Relaxed structures: Ta2Sn2S7Se

In Ta2Sn2S7Se, every Sn atom was replaced by Nb, Mo or W. Each began in the structure of Ta2Sn2S7Se, and the atoms and the lattice relaxed within its symmetry.

Ta2Sn2S7Se (P3m1), relaxed in rev-vdW-DF2 (CP2K):
{"group": "P3m1", "cell": {"a": 3.563, "c": 23.616}, "sites": [["S", "1b", "1/3", "2/3", 0.066], ["S", "1b", "1/3", "2/3", 0.3202], ["S", "1b", "1/3", "2/3", 0.5618], ["S", "1c", "2/3", "1/3", 0.1889], ["S", "1c", "2/3", "1/3", 0.4394], ["S", "1c", "2/3", "1/3", 0.6811], ["S", "1c", "2/3", "1/3", 0.9346], ["Se", "1b", "1/3", "2/3", 0.8111], ["Sn", "1a", 0, 0, 0.0005], ["Sn", "1a", 0, 0, 0.2546], ["Ta", "1a", 0, 0, 0.5005], ["Ta", "1a", 0, 0, 0.7415]]}

Ta2Nb2S7Se (P3m1), relaxed in rVV10 (our DFT code):
{"group": "P3m1", "cell": {"a": 3.425, "c": 23.968}, "sites": [["Nb", "1a", 0, 0, 0.0037], ["Nb", "1a", 0, 0, 0.2506], ["S", "1b", "1/3", "2/3", 0.068], ["S", "1b", "1/3", "2/3", 0.315], ["S", "1b", "1/3", "2/3", 0.562], ["S", "1c", "2/3", "1/3", 0.1863], ["S", "1c", "2/3", "1/3", 0.4341], ["S", "1c", "2/3", "1/3", 0.6815], ["S", "1c", "2/3", "1/3", 0.9392], ["Se", "1b", "1/3", "2/3", 0.8167], ["Ta", "1a", 0, 0, 0.498], ["Ta", "1a", 0, 0, 0.7447]]}

Ta2Nb2S7Se (P3m1), relaxed in rev-vdW-DF2 (CP2K):
{"group": "P3m1", "cell": {"a": 3.376, "c": 23.853}, "sites": [["Nb", "1a", 0, 0, 0.0042], ["Nb", "1a", 0, 0, 0.2506], ["S", "1b", "1/3", "2/3", 0.0692], ["S", "1b", "1/3", "2/3", 0.3158], ["S", "1b", "1/3", "2/3", 0.5621], ["S", "1c", "2/3", "1/3", 0.1856], ["S", "1c", "2/3", "1/3", 0.4338], ["S", "1c", "2/3", "1/3", 0.681], ["S", "1c", "2/3", "1/3", 0.939], ["Se", "1b", "1/3", "2/3", 0.8165], ["Ta", "1a", 0, 0, 0.4979], ["Ta", "1a", 0, 0, 0.7444]]}

Ta2Mo2S7Se (P3m1), unstable to distortion according to a learned potential, relaxed in r2SCAN+rVV10 (our DFT code):
{"group": "P3m1", "cell": {"a": 3.319, "c": 23.832}, "sites": [["Mo", "1a", 0, 0, 0.0058], ["Mo", "1a", 0, 0, 0.2486], ["S", "1b", "1/3", "2/3", 0.0685], ["S", "1b", "1/3", "2/3", 0.3115], ["S", "1b", "1/3", "2/3", 0.5608], ["S", "1c", "2/3", "1/3", 0.1857], ["S", "1c", "2/3", "1/3", 0.4316], ["S", "1c", "2/3", "1/3", 0.6828], ["S", "1c", "2/3", "1/3", 0.9428], ["Se", "1b", "1/3", "2/3", 0.8189], ["Ta", "1a", 0, 0, 0.4962], ["Ta", "1a", 0, 0, 0.7468]]}

Ta2Mo2S7Se (P3m1), unstable to distortion according to a learned potential, relaxed in rVV10 (our DFT code):
{"group": "P3m1", "cell": {"a": 3.359, "c": 23.902}, "sites": [["Mo", "1a", 0, 0, 0.0059], ["Mo", "1a", 0, 0, 0.2488], ["S", "1b", "1/3", "2/3", 0.0694], ["S", "1b", "1/3", "2/3", 0.3125], ["S", "1b", "1/3", "2/3", 0.5615], ["S", "1c", "2/3", "1/3", 0.1852], ["S", "1c", "2/3", "1/3", 0.4308], ["S", "1c", "2/3", "1/3", 0.6816], ["S", "1c", "2/3", "1/3", 0.9421], ["Se", "1b", "1/3", "2/3", 0.8198], ["Ta", "1a", 0, 0, 0.4961], ["Ta", "1a", 0, 0, 0.7463]]}

Ta2Mo2S7Se (P3m1), unstable to distortion according to a learned potential, relaxed in rev-vdW-DF2 (CP2K):
{"group": "P3m1", "cell": {"a": 3.31, "c": 23.836}, "sites": [["Mo", "1a", 0, 0, 0.0062], ["Mo", "1a", 0, 0, 0.2495], ["S", "1b", "1/3", "2/3", 0.0703], ["S", "1b", "1/3", "2/3", 0.3138], ["S", "1b", "1/3", "2/3", 0.5616], ["S", "1c", "2/3", "1/3", 0.1853], ["S", "1c", "2/3", "1/3", 0.4309], ["S", "1c", "2/3", "1/3", 0.6805], ["S", "1c", "2/3", "1/3", 0.9418], ["Se", "1b", "1/3", "2/3", 0.8187], ["Ta", "1a", 0, 0, 0.4962], ["Ta", "1a", 0, 0, 0.7452]]}

Ta2W2S7Se (P3m1), unstable to distortion according to a learned potential, relaxed in r2SCAN+rVV10 (our DFT code):
{"group": "P3m1", "cell": {"a": 3.318, "c": 23.963}, "sites": [["S", "1b", "1/3", "2/3", 0.0672], ["S", "1b", "1/3", "2/3", 0.312], ["S", "1b", "1/3", "2/3", 0.5611], ["S", "1c", "2/3", "1/3", 0.1873], ["S", "1c", "2/3", "1/3", 0.4326], ["S", "1c", "2/3", "1/3", 0.6823], ["S", "1c", "2/3", "1/3", 0.9425], ["Se", "1b", "1/3", "2/3", 0.8176], ["Ta", "1a", 0, 0, 0.4969], ["Ta", "1a", 0, 0, 0.7459], ["W", "1a", 0, 0, 0.005], ["W", "1a", 0, 0, 0.2496]]}

Ta2W2S7Se (P3m1), unstable to distortion according to a learned potential, relaxed in rVV10 (our DFT code):
{"group": "P3m1", "cell": {"a": 3.359, "c": 24.021}, "sites": [["S", "1b", "1/3", "2/3", 0.0684], ["S", "1b", "1/3", "2/3", 0.3131], ["S", "1b", "1/3", "2/3", 0.5617], ["S", "1c", "2/3", "1/3", 0.1865], ["S", "1c", "2/3", "1/3", 0.4316], ["S", "1c", "2/3", "1/3", 0.6811], ["S", "1c", "2/3", "1/3", 0.9418], ["Se", "1b", "1/3", "2/3", 0.8186], ["Ta", "1a", 0, 0, 0.4967], ["Ta", "1a", 0, 0, 0.7455], ["W", "1a", 0, 0, 0.0052], ["W", "1a", 0, 0, 0.2498]]}

Ta2W2S7Se (P3m1), unstable to distortion according to a learned potential, relaxed in rev-vdW-DF2 (CP2K):
{"group": "P3m1", "cell": {"a": 3.307, "c": 23.956}, "sites": [["S", "1b", "1/3", "2/3", 0.0687], ["S", "1b", "1/3", "2/3", 0.3138], ["S", "1b", "1/3", "2/3", 0.5619], ["S", "1c", "2/3", "1/3", 0.187], ["S", "1c", "2/3", "1/3", 0.4317], ["S", "1c", "2/3", "1/3", 0.6801], ["S", "1c", "2/3", "1/3", 0.9419], ["Se", "1b", "1/3", "2/3", 0.8178], ["Ta", "1a", 0, 0, 0.4968], ["Ta", "1a", 0, 0, 0.7445], ["W", "1a", 0, 0, 0.0054], ["W", "1a", 0, 0, 0.2503]]}
